Relaxed structures: HfN

Hydrostatic pressure was applied to HfN. The atoms and the lattice relaxed at each pressure.

HfN (Fm-3m), at 1.5 GPa, relaxed in r2SCAN:
{"group": "Fm-3m", "cell": {"a": 4.517}, "sites": [["Hf", "4a", 0, 0, 0], ["N", "4b", 0, 0, 0.5]]}

HfN (Fm-3m), at 3 GPa, relaxed in r2SCAN:
{"group": "Fm-3m", "cell": {"a": 4.51}, "sites": [["Hf", "4a", 0, 0, 0], ["N", "4b", 0, 0, 0.5]]}

HfN (Fm-3m), at 4.5 GPa, relaxed in PBEsol:
{"group": "Fm-3m", "cell": {"a": 4.479}, "sites": [["Hf", "4a", 0, 0, 0], ["N", "4b", 0, 0, 0.5]]}

HfN (Fm-3m), at 4.5 GPa, relaxed in r2SCAN:
{"group": "Fm-3m", "cell": {"a": 4.502}, "sites": [["Hf", "4a", 0, 0, 0], ["N", "4b", 0, 0, 0.5]]}
